Hexagonal NbCu2 from first principles

The starting structure is that of WAl2 (P6_422), with Al replaced by Cu and W replaced by Nb.

Quantum ESPRESSO relaxed the cell in PBE, with GBRV 1.5 ultrasoft PBE pseudopotentials, cutoffs of 45 Ry for the orbitals and 360 Ry for the density, and Gaussian smearing of 0.1 eV. A copy was also relaxed with the machine-learned potential PET-MAD-S 1.6.

Computing times, on virtual CPUs of a shared server
Method | k-points | One run
PBE (Quantum ESPRESSO) | 8×8×5 | 1.7 min on 4 CPUs
PET-MAD-S 1.6 | n/a | under 1 s on 1 CPU
One run is the wall time to compute the 9-atom cell from scratch, at fixed geometry with those k-points, plus any analysis of its bands, orbitals and charges, which differs between methods.

A machine-learned potential finds that this structure, once disturbed, distorts and gains at least 64 meV per atom. The density of states is a broadened average over interpolated bands, and can be 20% or more from the value at the Fermi level itself. The k-mesh alone can make changes of about 3% in the density of states, so its trend here is hardly resolved.

data_NbCu2
_symmetry_space_group_name_H-M 'P6422'
_symmetry_Int_Tables_number 181
_cell_length_a 4.608
_cell_length_b 4.608
_cell_length_c 7.024
_cell_angle_alpha 90
_cell_angle_beta 90
_cell_angle_gamma 120
loop_
_atom_site_label
_atom_site_fract_x
_atom_site_fract_y
_atom_site_fract_z
Cu1 0.1612 0.3223 0.5
Nb1 0.5 0 0.5

Property | PBE | PET-MAD-S 1.6
Formation energy (eV/atom) | 0.214 | 0.229
Volume per atom (Å³) | 14.35 | 14.13
Density of states at E_F (states/eV per atom) | 0.68 | n/a

It has no band gap in PBE, and the states at the Fermi level are mainly Nb d and Cu d.

At 0 K, PET-MAD-S 1.6 finds it unstable against strain. In PBE it is unstable against its elements.